Relaxed structures: Ti2MoRuN4

In Ti2MoRuN4, every Mo atom was replaced by Cr, Zr or W. Each began in the structure of Ti2MoRuN4, and the atoms and the lattice relaxed within its symmetry.

Ti2MoRuN4 (P-6m2), unstable to distortion according to a learned potential, relaxed in PBEsol (our DFT code):
{"group": "P-6m2", "cell": {"a": 2.855, "c": 10.935}, "sites": [["Mo", "1a", 0, 0, 0], ["N", "2h", "1/3", "2/3", 0.1219], ["N", "2i", "2/3", "1/3", 0.3628], ["Ru", "1b", 0, 0, 0.5], ["Ti", "2g", 0, 0, 0.2556]]}

Ti2MoRuN4 (P-6m2), unstable to distortion according to a learned potential, relaxed in r2SCAN-L (VASP):
{"group": "P-6m2", "cell": {"a": 2.895, "c": 11.028}, "sites": [["Mo", "1a", 0, 0, 0], ["N", "2h", "1/3", "2/3", 0.1218], ["N", "2i", "2/3", "1/3", 0.3576], ["Ru", "1b", 0, 0, 0.5], ["Ti", "2g", 0, 0, 0.2555]]}

Ti2MoRuN4 (P-6m2), unstable to distortion according to a learned potential, relaxed in HISS (our DFT code):
{"group": "P-6m2", "cell": {"a": 2.857, "c": 10.862}, "sites": [["Mo", "1a", 0, 0, 0], ["N", "2h", "1/3", "2/3", 0.1206], ["N", "2i", "2/3", "1/3", 0.359], ["Ru", "1b", 0, 0, 0.5], ["Ti", "2g", 0, 0, 0.2571]]}

Ti2MoRuN4 (P-6m2), unstable to distortion according to a learned potential, relaxed in HSE06 (our DFT code):
{"group": "P-6m2", "cell": {"a": 2.862, "c": 10.919}, "sites": [["Mo", "1a", 0, 0, 0], ["N", "2h", "1/3", "2/3", 0.1207], ["N", "2i", "2/3", "1/3", 0.3601], ["Ru", "1b", 0, 0, 0.5], ["Ti", "2g", 0, 0, 0.2568]]}

Ti2CrRuN4 (P-6m2), unstable to distortion according to a learned potential, relaxed in PBEsol (our DFT code):
{"group": "P-6m2", "cell": {"a": 2.802, "c": 10.707}, "sites": [["Cr", "1a", 0, 0, 0], ["N", "2h", "1/3", "2/3", 0.1137], ["N", "2i", "2/3", "1/3", 0.3603], ["Ru", "1b", 0, 0, 0.5], ["Ti", "2g", 0, 0, 0.2468]]}

Ti2CrRuN4 (P-6m2), unstable to distortion according to a learned potential, relaxed in r2SCAN-L (VASP):
{"group": "P-6m2", "cell": {"a": 2.846, "c": 10.76}, "sites": [["Cr", "1a", 0, 0, 0], ["N", "2h", "1/3", "2/3", 0.1144], ["N", "2i", "2/3", "1/3", 0.3555], ["Ru", "1b", 0, 0, 0.5], ["Ti", "2g", 0, 0, 0.246]]}

Ti2CrRuN4 (P-6m2), unstable to distortion according to a learned potential, relaxed in HISS (our DFT code):
{"group": "P-6m2", "cell": {"a": 2.82, "c": 10.537}, "sites": [["Cr", "1a", 0, 0, 0], ["N", "2h", "1/3", "2/3", 0.1128], ["N", "2i", "2/3", "1/3", 0.3566], ["Ru", "1b", 0, 0, 0.5], ["Ti", "2g", 0, 0, 0.2468]]}

Ti2CrRuN4 (P-6m2), unstable to distortion according to a learned potential, relaxed in HSE06 (our DFT code):
{"group": "P-6m2", "cell": {"a": 2.819, "c": 10.619}, "sites": [["Cr", "1a", 0, 0, 0], ["N", "2h", "1/3", "2/3", 0.1124], ["N", "2i", "2/3", "1/3", 0.3577], ["Ru", "1b", 0, 0, 0.5], ["Ti", "2g", 0, 0, 0.2471]]}

Ti2ZrRuN4 (P-6m2), unstable to distortion according to a learned potential, relaxed in PBEsol (our DFT code):
{"group": "P-6m2", "cell": {"a": 2.949, "c": 10.86}, "sites": [["N", "2h", "1/3", "2/3", 0.1366], ["N", "2i", "2/3", "1/3", 0.3653], ["Ru", "1b", 0, 0, 0.5], ["Ti", "2g", 0, 0, 0.2573], ["Zr", "1a", 0, 0, 0]]}

Ti2ZrRuN4 (P-6m2), unstable to distortion according to a learned potential, relaxed in r2SCAN-L (VASP):
{"group": "P-6m2", "cell": {"a": 2.991, "c": 10.943}, "sites": [["N", "2h", "1/3", "2/3", 0.1364], ["N", "2i", "2/3", "1/3", 0.36], ["Ru", "1b", 0, 0, 0.5], ["Ti", "2g", 0, 0, 0.2574], ["Zr", "1a", 0, 0, 0]]}

Ti2ZrRuN4 (P-6m2), unstable to distortion according to a learned potential, relaxed in HISS (our DFT code):
{"group": "P-6m2", "cell": {"a": 3.002, "c": 10.654}, "sites": [["N", "2h", "1/3", "2/3", 0.1414], ["N", "2i", "2/3", "1/3", 0.364], ["Ru", "1b", 0, 0, 0.5], ["Ti", "2g", 0, 0, 0.2584], ["Zr", "1a", 0, 0, 0]]}

Ti2ZrRuN4 (P-6m2), unstable to distortion according to a learned potential, relaxed in HSE06 (our DFT code):
{"group": "P-6m2", "cell": {"a": 2.992, "c": 10.663}, "sites": [["N", "2h", "1/3", "2/3", 0.1405], ["N", "2i", "2/3", "1/3", 0.3681], ["Ru", "1b", 0, 0, 0.5], ["Ti", "2g", 0, 0, 0.26], ["Zr", "1a", 0, 0, 0]]}

Ti2WRuN4 (P-6m2), unstable to distortion according to a learned potential, relaxed in PBEsol (our DFT code):
{"group": "P-6m2", "cell": {"a": 2.858, "c": 10.982}, "sites": [["N", "2h", "1/3", "2/3", 0.121], ["N", "2i", "2/3", "1/3", 0.3628], ["Ru", "1b", 0, 0, 0.5], ["Ti", "2g", 0, 0, 0.2571], ["W", "1a", 0, 0, 0]]}

Ti2WRuN4 (P-6m2), unstable to distortion according to a learned potential, relaxed in r2SCAN-L (VASP):
{"group": "P-6m2", "cell": {"a": 2.897, "c": 11.086}, "sites": [["N", "2h", "1/3", "2/3", 0.1207], ["N", "2i", "2/3", "1/3", 0.3573], ["Ru", "1b", 0, 0, 0.5], ["Ti", "2g", 0, 0, 0.2571], ["W", "1a", 0, 0, 0]]}

Ti2WRuN4 (P-6m2), unstable to distortion according to a learned potential, relaxed in HISS (our DFT code):
{"group": "P-6m2", "cell": {"a": 2.861, "c": 10.925}, "sites": [["N", "2h", "1/3", "2/3", 0.1198], ["N", "2i", "2/3", "1/3", 0.3586], ["Ru", "1b", 0, 0, 0.5], ["Ti", "2g", 0, 0, 0.2589], ["W", "1a", 0, 0, 0]]}

Ti2WRuN4 (P-6m2), unstable to distortion according to a learned potential, relaxed in HSE06 (our DFT code):
{"group": "P-6m2", "cell": {"a": 2.867, "c": 10.976}, "sites": [["N", "2h", "1/3", "2/3", 0.12], ["N", "2i", "2/3", "1/3", 0.3599], ["Ru", "1b", 0, 0, 0.5], ["Ti", "2g", 0, 0, 0.2585], ["W", "1a", 0, 0, 0]]}

Ti2ZrRuN4 (P-6m2), held on the lattice of Ti2MoRuN4, relaxed in r2SCAN (our DFT code):
{"group": "P-6m2", "cell": {"a": 2.884, "c": 10.981}, "sites": [["N", "2h", "1/3", "2/3", 0.1379], ["N", "2i", "2/3", "1/3", 0.3641], ["Ru", "1b", 0, 0, 0.5], ["Ti", "2g", 0, 0, 0.2563], ["Zr", "1a", 0, 0, 0]]}

Ti2ZrRuN4 (P-6m2), held on the lattice of Ti2MoRuN4, relaxed in PBEsol (our DFT code):
{"group": "P-6m2", "cell": {"a": 2.855, "c": 10.935}, "sites": [["N", "2h", "1/3", "2/3", 0.1373], ["N", "2i", "2/3", "1/3", 0.3668], ["Ru", "1b", 0, 0, 0.5], ["Ti", "2g", 0, 0, 0.256], ["Zr", "1a", 0, 0, 0]]}

Ti2ZrRuN4 (P-6m2), held on the lattice of Ti2MoRuN4, relaxed in r2SCAN-L (VASP):
{"group": "P-6m2", "cell": {"a": 2.895, "c": 11.028}, "sites": [["N", "2h", "1/3", "2/3", 0.1378], ["N", "2i", "2/3", "1/3", 0.3628], ["Ru", "1b", 0, 0, 0.5], ["Ti", "2g", 0, 0, 0.2559], ["Zr", "1a", 0, 0, 0]]}

Ti2ZrRuN4 (P-6m2), held on the lattice of Ti2MoRuN4, relaxed in HISS (our DFT code):
{"group": "P-6m2", "cell": {"a": 2.857, "c": 10.862}, "sites": [["N", "2h", "1/3", "2/3", 0.1421], ["N", "2i", "2/3", "1/3", 0.3694], ["Ru", "1b", 0, 0, 0.5], ["Ti", "2g", 0, 0, 0.2573], ["Zr", "1a", 0, 0, 0]]}

Ti2ZrRuN4 (P-6m2), held on the lattice of Ti2MoRuN4, relaxed in HSE06 (our DFT code):
{"group": "P-6m2", "cell": {"a": 2.862, "c": 10.92}, "sites": [["N", "2h", "1/3", "2/3", 0.1385], ["N", "2i", "2/3", "1/3", 0.3654], ["Ru", "1b", 0, 0, 0.5], ["Ti", "2g", 0, 0, 0.2566], ["Zr", "1a", 0, 0, 0]]}
